Relaxed structures: InAl2P3

In InAl2P3, every In atom was replaced by Ga or Sb. Each began in the structure of InAl2P3, and the atoms and the lattice relaxed within its symmetry.

GaAl2P3 (P3m1), held on the lattice of InAl2P3, relaxed in PBEsol (VASP):
{"group": "P3m1", "cell": {"a": 3.962, "c": 9.716}, "sites": [["Al", "1b", "1/3", "2/3", 0.0005], ["Al", "1c", "2/3", "1/3", 0.6664], ["Ga", "1a", 0, 0, 0.3331], ["P", "1a", 0, 0, 0.0835], ["P", "1b", "1/3", "2/3", 0.75], ["P", "1c", "2/3", "1/3", 0.4165]]}
